Orthorhombic LaMn2NiIn6 from first principles

The starting structure is that of LaNi3In6 (Pmmn), with the Ni on one of its sites replaced by Mn.

VASP relaxed the atoms and the lattice in PBE, with PBE PAW potentials (Mn_pv, Ni_pv, In_d, La), a 520 eV cutoff, Gaussian smearing of 0.1 eV and 6×4×2 k-points along the computed cell's own vectors. The spins are collinear and spin–orbit coupling is left out, so no moment has an orbital part. An atom's moment is the part within a sphere round it, so the atoms' moments needn't add up to the cell's. In a test, such moments on V to Ni lay typically 0.2 to 0.4 μB from measured ordered moments. In a test, a search of spin orders like the one below ended with antiparallel spins for three in four known antiferromagnets, and with parallel ones for seven in eight ferromagnets.

Computing times, on virtual CPUs of a shared Intel Xeon server
Method | k-points | Work | Runs | Total CPU time
PBE (VASP) | 6×4×2 | 1 cell of 20 atoms, relaxed | 10 | 22 h
A total includes any relaxation, mostly from another method's geometry, and further runs for band edges, spin states, other properties or references, whose cells and meshes can differ.

The PBE formation energy is against the pure elements, each relaxed by the same method, and has no fitted corrections. In a test on known compounds, such values lay typically 0.05 eV per atom from measured enthalpies, and over 0.18 in one case of ten. It doesn't show whether the crystal is stable against other compounds.

The crystal is orthorhombic (Pmmn). Its 20-atom cell in POSCAR format:
LaMn2NiIn6
1.0
4.4788 0 0
0 7.714 0
0 0 12.5095
Mn Ni In La
4 2 12 2
Direct
0 0.3425 0.0585
0 0.6575 0.0585
0.5 0.1575 0.9415
0.5 0.8425 0.9415
0.5 0 0.5325
0 0.5 0.4675
0 0.7205 0.8289
0 0.801 0.5801
0 0.5 0.2593
0.5 0.2205 0.1711
0 0 0.0337
0 0.2795 0.8289
0.5 0.5 0.9663
0.5 0.7795 0.1711
0.5 0.301 0.4199
0 0.199 0.5801
0.5 0.699 0.4199
0.5 0 0.7407
0.5 0.5 0.6754
0 0 0.3246

Spin moments in μB, in the same order of atoms:
PBE: 2.98 −2.98 −2.98 2.98 0.00 0.00 −0.04 0.00 0.00 −0.04 0.00 0.04 0.00 0.04 0.00 0.00 0.00 0.00 0.00 0.00

Property | Method and value
Net spin moment of the 20-atom cell | PBE gives 0.00 μB
Formation energy | PBE gives −0.142 eV/atom
Volume | PBE gives 21.61 Å³ per atom

In PBE the state given has antiparallel spins that cancel, and no gap or one of under 0.1 eV. Its spins started with sizes of 4 μB on Mn. The crystal was first relaxed from a start with parallel spins, and two other patterns of signs were then tried at that geometry. The lower lay 49 meV per atom of Mn below the first state, so it was relaxed in its turn and is the one given. The first had parallel spins, with a net moment of 12.46 μB for this cell. An order that wasn't tried may lie lower. The relaxation kept the symmetry of the atoms and their starting spins. Any distortions of under 0.02 Å were then averaged out.